Relaxed structures: Nb3Ru

In Nb3Ru, every Ru atom was replaced by Fe, Co or Os. Each began in the structure of Nb3Ru, and the atoms and the lattice relaxed within its symmetry.

Nb3Ru (P4/mmm), relaxed in r2SCAN (VASP):
{"group": "P4/mmm", "cell": {"a": 4.556, "c": 3.215}, "sites": [["Nb", "1a", 0, 0, 0], ["Nb", "2e", 0, 0.5, 0.5], ["Ru", "1c", 0.5, 0.5, 0]]}

Nb3Ru (P4/mmm), relaxed in PBEsol (VASP):
{"group": "P4/mmm", "cell": {"a": 4.518, "c": 3.191}, "sites": [["Nb", "1a", 0, 0, 0], ["Nb", "2e", 0, 0.5, 0.5], ["Ru", "1c", 0.5, 0.5, 0]]}

Nb3Co (P4/mmm), spin-polarized, relaxed in PBEsol (VASP):
{"group": "P4/mmm", "cell": {"a": 4.426, "c": 3.191}, "sites": [["Co", "1c", 0.5, 0.5, 0], ["Nb", "1a", 0, 0, 0], ["Nb", "2e", 0, 0.5, 0.5]]}

Nb3Os (P4/mmm), relaxed in r2SCAN (VASP):
{"group": "P4/mmm", "cell": {"a": 4.567, "c": 3.215}, "sites": [["Nb", "1a", 0, 0, 0], ["Nb", "2e", 0, 0.5, 0.5], ["Os", "1c", 0.5, 0.5, 0]]}

Nb3Os (P4/mmm), relaxed in PBEsol (VASP):
{"group": "P4/mmm", "cell": {"a": 4.532, "c": 3.19}, "sites": [["Nb", "1a", 0, 0, 0], ["Nb", "2e", 0, 0.5, 0.5], ["Os", "1c", 0.5, 0.5, 0]]}

Nb3Co (P4/mmm), held on the lattice of Nb3Ru, spin-polarized, relaxed in r2SCAN (VASP):
{"group": "P4/mmm", "cell": {"a": 4.556, "c": 3.215}, "sites": [["Co", "1c", 0.5, 0.5, 0], ["Nb", "1a", 0, 0, 0], ["Nb", "2e", 0, 0.5, 0.5]]}

Nb3Co (P4/mmm), held on the lattice of Nb3Ru, spin-polarized, relaxed in PBEsol (VASP):
{"group": "P4/mmm", "cell": {"a": 4.518, "c": 3.191}, "sites": [["Co", "1c", 0.5, 0.5, 0], ["Nb", "1a", 0, 0, 0], ["Nb", "2e", 0, 0.5, 0.5]]}
